Relaxed structures: PbS

In PbS, one Pb atom in 16 was replaced by Li or Al. All runs used one cell of 32 atoms, in which the atoms and the lattice relaxed.

Li substituting for Pb in PbS (Fm-3m), 1 in 16, relaxed in PBEsol (VASP):
{"group": "Im-3m", "cell": {"a": 11.708}, "sites": [["Li", "2a", 0, 0, 0], ["Pb", "6b", 0, 0, 0.5], ["Pb", "24h", 0, 0.2474, 0.2474], ["S", "8c", 0.25, 0.25, 0.25], ["S", "12d", 0, 0.25, 0.5], ["S", "12e", 0, 0, 0.2435]]}

Al substituting for Pb in PbS (Fm-3m), 1 in 16, spin-polarized, relaxed in PBEsol (VASP):
32
Lattice="-8.3433 4.817 3.4276 -8.3115 -4.7817 -3.3996 0.0147 -9.5889 3.3996" pbc="T T T"
Al -8.645 -4.592 -2.638
S -6.742 -5.691 -1.977
S -8.308 -9.577 -1.478
S -10.258 -5.826 -1.535
S -8.383 -2.578 -1.535
S -12.487 -2.374 -1.464
S -4.16 -2.391 -1.478
Pb -10.416 -10.788 0.21
Pb -6.237 -10.801 0.217
Pb -8.284 -7.163 0.235
Pb -6.238 -3.619 0.235
Pb -2.064 -3.574 0.217
Pb -14.624 -3.539 0.224
Pb -4.164 0.04 0.21
Pb -12.546 0.06 0.224
Pb -4.189 -7.165 0.284
Pb -12.503 -7.145 0.28
Pb -8.363 0.025 0.28
Pb -10.48 -3.533 0.356
S -10.375 -8.383 1.897
S -6.231 -8.367 1.932
S -14.445 -8.277 1.858
S -8.324 -4.777 1.935
S -4.168 -4.795 1.932
S -6.227 -1.198 1.897
S -8.354 2.273 1.858
S -12.528 -4.77 1.99
S -10.432 -1.14 1.99
S -1.492 -8.722 2.31
Pb -10.376 -5.993 3.693
Pb -6.277 -5.959 3.691
Pb -8.297 -2.393 3.693
